Crystal record: PdCu6Zn (P4/mmm)

PdCu6Zn was modelled from NiCu6Zn (P4/mmm) by replacing Ni by Pd.

We optimised the atoms and lattice with plane-wave r2SCAN in our DFT code, keeping the symmetry. For comparison we relaxed it with PBEsol (our DFT code) and the machine-learned potential MACE-MPA-0.

Computing times, on virtual CPUs of a shared AMD EPYC server
Method | k-points | One run
r2SCAN (our DFT code) | 8×8×11 | 43 s on 1 CPU
PBEsol (our DFT code) | 8×8×11 | 40 s on 1 CPU
TPSS (VASP) | 8×8×11 | not given
HSE06 (our DFT code) | 7×7×9 | 58 s on 8 CPUs
MACE-MPA-0 | n/a | under 1 s on 1 CPU
One run is the wall time to compute the 8-atom cell from scratch, at fixed geometry with those k-points, plus any analysis of its bands, orbitals and charges, which differs between methods.

The resistivity is only the part that phonons cause in a perfect, ordered crystal, by the Boltzmann equation with harmonic phonons and no thermal expansion. In tests, half of 74 compounds measured 1.1 to 2 times r2SCAN's value, or 1.2 to 2.1 times PBEsol's, in part from their defects. A quarter measured more, carbides often several times as much, and a few about a third less than was computed. The mean over directions is the inverse of the mean conductivity, and is near a polycrystal's value. The density of states is a broadened average over interpolated bands, and can be 20% or more from the value at the Fermi level itself.

{"space_group": "P4/mmm (No. 123)", "abc_angstrom": [5.194, 5.194, 3.603], "angles": [90, 90, 90], "sites": [["Pd", "1a", 0, 0, 0], ["Cu", "2f", 0, 0.5, 0], ["Cu", "4k", 0.2544, 0.2544, 0.5], ["Zn", "1c", 0.5, 0.5, 0]]}

At 0 K, r2SCAN finds no imaginary vibration in a supercell of 128 atoms.

Property | Method and value
Formation energy (eV/atom) | r2SCAN gives −0.086, PBEsol gives −0.084, MACE-MPA-0 gives −0.082
Volume per atom (Å³) | r2SCAN gives 12.15, PBEsol gives 11.99, MACE-MPA-0 gives 12.72
Resistivity from phonons at 300 K (mean over directions), in μΩ cm | r2SCAN gives 3.82, PBEsol gives 3.89
Bulk modulus (GPa) | PBEsol gives 165, MACE-MPA-0 gives 132
Density of states at E_F (states/eV per atom) | r2SCAN gives 0.29, PBEsol gives 0.30

It has no band gap in r2SCAN. It has none in HSE06 either.